Relaxed structures: FePt2Ni

In FePt2Ni, every Pt atom was replaced by Mn, Co, Ir or Au. Each began in the structure of FePt2Ni, and the atoms and the lattice relaxed within its symmetry.

FeMn2Ni (P4/mmm), spin-polarized, not the ground state, relaxed in PBE (Quantum ESPRESSO):
{"group": "P4/mmm", "cell": {"a": 3.465, "c": 3.542}, "sites": [["Fe", "1a", 0, 0, 0], ["Mn", "2e", 0, 0.5, 0.5], ["Ni", "1c", 0.5, 0.5, 0]]}

FeAu2Ni (P4/mmm), spin-polarized, not the ground state, unstable to distortion according to a learned potential, relaxed in PBE (Quantum ESPRESSO):
{"group": "P4/mmm", "cell": {"a": 4.037, "c": 3.653}, "sites": [["Au", "2e", 0, 0.5, 0.5], ["Fe", "1a", 0, 0, 0], ["Ni", "1c", 0.5, 0.5, 0]]}

FeAu2Ni (P4/mmm), held on the lattice of FePt2Ni, spin-polarized, relaxed in PBE (Quantum ESPRESSO):
{"group": "P4/mmm", "cell": {"a": 3.863, "c": 3.684}, "sites": [["Au", "2e", 0, 0.5, 0.5], ["Fe", "1a", 0, 0, 0], ["Ni", "1c", 0.5, 0.5, 0]]}
